Relaxed structures: SmAgPb

Films of SmAgPb with (10-10) faces were cut to different thicknesses. Each has the bulk's composition, and bare surfaces. The in-plane lattice was held at the bulk's, and all atoms relaxed.

The (10-10) surface of SmAgPb (P63mc), 4.2 Å film, spin-polarized, relaxed in PBEsol:
6
Lattice="4.8921 0 0 0 7.372 0 0 0 15.825" pbc="T T F"
Pb 0 5.161 6.407
Ag 0 2.373 6.772
Sm 2.446 0.061 7.32
Sm 2.446 3.747 8.505
Ag 0 6.059 9.053
Pb 0 1.475 9.418

The (10-10) surface of SmAgPb (P63mc), 8.5 Å film, spin-polarized, relaxed in PBEsol:
12
Lattice="4.8921 0 0 0 7.372 0 0 0 20.0626" pbc="T T F"
Pb 0 5.379 6.422
Ag 0 2.472 6.523
Sm 2.446 7.337 7.721
Sm 2.446 3.739 7.999
Pb 0 1.628 9.25
Ag 0 5.693 9.321
Ag 2.446 2.007 10.742
Pb 2.446 5.314 10.813
Sm 0 0.053 12.064
Sm 0 3.652 12.342
Ag 2.446 6.158 13.54
Pb 2.446 1.693 13.641
